Relaxed structures: Sb2Te3

In Sb2Te3, one Te atom in 21 (3-fold site) was replaced by Se, I or Bi. All runs used one cell of 35 atoms, in which the atoms and the lattice relaxed.

Sb2Te3 (R-3m), relaxed in r2SCAN+D3(BJ) (VASP) (doubtful: the k-mesh, or the interpolation on it, may be too coarse):
{"group": "R-3m", "cell": {"a": 4.282, "c": 31.22}, "sites": [["Sb", "6c", 0, 0, 0.3966], ["Te", "3a", 0, 0, 0], ["Te", "6c", 0, 0, 0.2158]]}

Sb2Te3 (R-3m), relaxed in rev-vdW-DF2 (VASP) (doubtful: the k-mesh, or the interpolation on it, may be too coarse):
{"group": "R-3m", "cell": {"a": 4.317, "c": 30.771}, "sites": [["Sb", "6c", 0, 0, 0.3979], ["Te", "3a", 0, 0, 0], ["Te", "6c", 0, 0, 0.2131]]}

Sb2Te3 (R-3m), relaxed in LDA (CP2K) (doubtful: the k-mesh, or the interpolation on it, may be too coarse):
{"group": "R-3m", "cell": {"a": 4.28, "c": 29.968}, "sites": [["Sb", "6c", 0, 0, 0.3984], ["Te", "3a", 0, 0, 0], ["Te", "6c", 0, 0, 0.2119]]}

Se substituting for Te (3-fold site) in Sb2Te3 (R-3m), 1 in 21, relaxed in r2SCAN+D3(BJ) (VASP) (doubtful: the k-mesh, or the interpolation on it, may be too coarse):
{"group": "R3", "cell": {"a": 11.292, "c": 31.172}, "sites": [["Sb", "3a", 0, 0, 0.1107], ["Sb", "3a", 0, 0, 0.3172], ["Sb", "9b", 0.0463, 0.2363, 0.7777], ["Sb", "9b", 0.0474, 0.2326, 0.9843], ["Sb", "9b", 0.1434, 0.7146, 0.111], ["Sb", "9b", 0.1438, 0.7153, 0.3163], ["Se", "3a", 0, 0, 0.9375], ["Te", "3a", 0, 0, 0.4991], ["Te", "3a", 0, 0, 0.7144], ["Te", "9b", 0.0445, 0.2371, 0.3802], ["Te", "9b", 0.0486, 0.2385, 0.1654], ["Te", "9b", 0.0499, 0.2406, 0.5959], ["Te", "9b", 0.1416, 0.7151, 0.9293], ["Te", "9b", 0.1417, 0.7147, 0.7143], ["Te", "9b", 0.1438, 0.7131, 0.4992]]}

Se substituting for Te (3-fold site) in Sb2Te3 (R-3m), 1 in 21, relaxed in rev-vdW-DF2 (VASP) (doubtful: the k-mesh, or the interpolation on it, may be too coarse):
{"group": "R3", "cell": {"a": 11.389, "c": 30.703}, "sites": [["Sb", "3a", 0, 0, 0.6841], ["Sb", "3a", 0, 0, 0.8882], ["Sb", "9b", 0.047, 0.8094, 0.5544], ["Sb", "9b", 0.0487, 0.8105, 0.3514], ["Sb", "9b", 0.143, 0.4299, 0.8878], ["Sb", "9b", 0.1482, 0.4342, 0.6839], ["Se", "3a", 0, 0, 0.0655], ["Te", "3a", 0, 0, 0.2857], ["Te", "3a", 0, 0, 0.4981], ["Te", "9b", 0.0464, 0.8109, 0.1647], ["Te", "9b", 0.0479, 0.8083, 0.9524], ["Te", "9b", 0.0485, 0.8085, 0.7399], ["Te", "9b", 0.1405, 0.4296, 0.2864], ["Te", "9b", 0.1426, 0.4262, 0.0733], ["Te", "9b", 0.1434, 0.4282, 0.4986]]}

Se substituting for Te (3-fold site) in Sb2Te3 (R-3m), 1 in 21, relaxed in LDA (CP2K) (doubtful: the k-mesh, or the interpolation on it, may be too coarse):
{"group": "R3", "cell": {"a": 11.286, "c": 29.946}, "sites": [["Sb", "3a", 0, 0, 0.6845], ["Sb", "3a", 0, 0, 0.8877], ["Sb", "9b", 0.0465, 0.809, 0.5539], ["Sb", "9b", 0.0489, 0.8106, 0.3517], ["Sb", "9b", 0.1428, 0.4298, 0.8872], ["Sb", "9b", 0.1488, 0.4351, 0.6845], ["Se", "3a", 0, 0, 0.067], ["Te", "3a", 0, 0, 0.2857], ["Te", "3a", 0, 0, 0.4971], ["Te", "9b", 0.0466, 0.811, 0.1636], ["Te", "9b", 0.0481, 0.8085, 0.9524], ["Te", "9b", 0.0484, 0.8086, 0.7409], ["Te", "9b", 0.1401, 0.4294, 0.2865], ["Te", "9b", 0.1427, 0.4263, 0.0743], ["Te", "9b", 0.1432, 0.4281, 0.4976]]}

I substituting for Te (3-fold site) in Sb2Te3 (R-3m), 1 in 21, relaxed in r2SCAN+D3(BJ) (VASP) (doubtful: the k-mesh, or the interpolation on it, may be too coarse):
{"group": "R3", "cell": {"a": 11.426, "c": 30.841}, "sites": [["I", "3a", 0, 0, 0.0729], ["Sb", "3a", 0, 0, 0.6847], ["Sb", "3a", 0, 0, 0.89], ["Sb", "9b", 0.0441, 0.8071, 0.3505], ["Sb", "9b", 0.052, 0.8092, 0.5533], ["Sb", "9b", 0.1297, 0.4131, 0.6788], ["Sb", "9b", 0.146, 0.4292, 0.8898], ["Te", "3a", 0, 0, 0.2857], ["Te", "3a", 0, 0, 0.5005], ["Te", "9b", 0.0471, 0.8088, 0.952], ["Te", "9b", 0.0477, 0.809, 0.1684], ["Te", "9b", 0.0498, 0.8109, 0.7373], ["Te", "9b", 0.1401, 0.4296, 0.0705], ["Te", "9b", 0.1435, 0.4299, 0.5008], ["Te", "9b", 0.1435, 0.4284, 0.2873]]}

I substituting for Te (3-fold site) in Sb2Te3 (R-3m), 1 in 21, relaxed in rev-vdW-DF2 (VASP) (doubtful: the k-mesh, or the interpolation on it, may be too coarse):
{"group": "R3", "cell": {"a": 11.521, "c": 30.415}, "sites": [["I", "3a", 0, 0, 0.9262], ["Sb", "3a", 0, 0, 0.1112], ["Sb", "3a", 0, 0, 0.3142], ["Sb", "9b", 0.0495, 0.2373, 0.7781], ["Sb", "9b", 0.0502, 0.2534, 0.9869], ["Sb", "9b", 0.1406, 0.7106, 0.3149], ["Sb", "9b", 0.1433, 0.7192, 0.1143], ["Te", "3a", 0, 0, 0.502], ["Te", "3a", 0, 0, 0.714], ["Te", "9b", 0.0441, 0.2373, 0.5935], ["Te", "9b", 0.0459, 0.2362, 0.1684], ["Te", "9b", 0.0493, 0.238, 0.3795], ["Te", "9b", 0.142, 0.7136, 0.7144], ["Te", "9b", 0.1421, 0.7146, 0.5006], ["Te", "9b", 0.1439, 0.7165, 0.9268]]}

I substituting for Te (3-fold site) in Sb2Te3 (R-3m), 1 in 21, relaxed in LDA (CP2K) (doubtful: the k-mesh, or the interpolation on it, may be too coarse):
{"group": "R3", "cell": {"a": 11.408, "c": 29.734}, "sites": [["I", "3a", 0, 0, 0.068], ["Sb", "3a", 0, 0, 0.2545], ["Sb", "3a", 0, 0, 0.4569], ["Sb", "9b", 0.0495, 0.2374, 0.9214], ["Sb", "9b", 0.0503, 0.253, 0.1293], ["Sb", "9b", 0.1409, 0.7107, 0.4576], ["Sb", "9b", 0.1432, 0.719, 0.2574], ["Te", "3a", 0, 0, 0.6457], ["Te", "3a", 0, 0, 0.8569], ["Te", "9b", 0.0443, 0.2372, 0.7355], ["Te", "9b", 0.0459, 0.2363, 0.3121], ["Te", "9b", 0.0491, 0.238, 0.5224], ["Te", "9b", 0.142, 0.7147, 0.6443], ["Te", "9b", 0.1422, 0.7136, 0.8572], ["Te", "9b", 0.1439, 0.7163, 0.0688]]}

Bi substituting for Te (3-fold site) in Sb2Te3 (R-3m), 1 in 21, relaxed in r2SCAN+D3(BJ) (VASP) (doubtful: the k-mesh, or the interpolation on it, may be too coarse):
{"group": "R3", "cell": {"a": 11.319, "c": 30.974}, "sites": [["Bi", "3a", 0, 0, 0.6333], ["Sb", "3a", 0, 0, 0.034], ["Sb", "3a", 0, 0, 0.8279], ["Sb", "9b", 0.0469, 0.2316, 0.6932], ["Sb", "9b", 0.052, 0.2413, 0.4937], ["Sb", "9b", 0.1408, 0.7111, 0.0335], ["Sb", "9b", 0.1433, 0.7119, 0.8238], ["Te", "3a", 0, 0, 0.2129], ["Te", "3a", 0, 0, 0.4287], ["Te", "9b", 0.0457, 0.2377, 0.8812], ["Te", "9b", 0.0468, 0.2366, 0.3105], ["Te", "9b", 0.0501, 0.24, 0.0972], ["Te", "9b", 0.1436, 0.717, 0.2147], ["Te", "9b", 0.1443, 0.7129, 0.6444], ["Te", "9b", 0.145, 0.715, 0.4289]]}

Bi substituting for Te (3-fold site) in Sb2Te3 (R-3m), 1 in 21, relaxed in rev-vdW-DF2 (VASP) (doubtful: the k-mesh, or the interpolation on it, may be too coarse):
{"group": "R3", "cell": {"a": 11.41, "c": 30.645}, "sites": [["Bi", "3a", 0, 0, 0.9179], ["Sb", "3a", 0, 0, 0.1143], ["Sb", "3a", 0, 0, 0.3182], ["Sb", "9b", 0.0476, 0.2326, 0.9789], ["Sb", "9b", 0.0512, 0.2404, 0.7802], ["Sb", "9b", 0.1412, 0.7114, 0.3175], ["Sb", "9b", 0.1446, 0.7138, 0.1108], ["Te", "3a", 0, 0, 0.5013], ["Te", "3a", 0, 0, 0.7147], ["Te", "9b", 0.0461, 0.238, 0.169], ["Te", "9b", 0.0464, 0.2368, 0.5939], ["Te", "9b", 0.0505, 0.2402, 0.3827], ["Te", "9b", 0.1433, 0.7169, 0.5025], ["Te", "9b", 0.1436, 0.7128, 0.9277], ["Te", "9b", 0.1448, 0.7148, 0.7146]]}

Bi substituting for Te (3-fold site) in Sb2Te3 (R-3m), 1 in 21, relaxed in LDA (CP2K) (doubtful: the k-mesh, or the interpolation on it, may be too coarse):
{"group": "R3", "cell": {"a": 11.293, "c": 30.016}, "sites": [["Bi", "3a", 0, 0, 0.3666], ["Sb", "3a", 0, 0, 0.1716], ["Sb", "3a", 0, 0, 0.9684], ["Sb", "9b", 0.0455, 0.8082, 0.6354], ["Sb", "9b", 0.047, 0.8109, 0.8411], ["Sb", "9b", 0.1438, 0.4267, 0.1721], ["Sb", "9b", 0.1474, 0.4331, 0.9734], ["Te", "3a", 0, 0, 0.571], ["Te", "3a", 0, 0, 0.7833], ["Te", "9b", 0.0464, 0.8098, 0.0257], ["Te", "9b", 0.0479, 0.8108, 0.2377], ["Te", "9b", 0.0498, 0.8098, 0.4492], ["Te", "9b", 0.1419, 0.4287, 0.7827], ["Te", "9b", 0.1428, 0.4297, 0.3594], ["Te", "9b", 0.1441, 0.427, 0.5698]]}
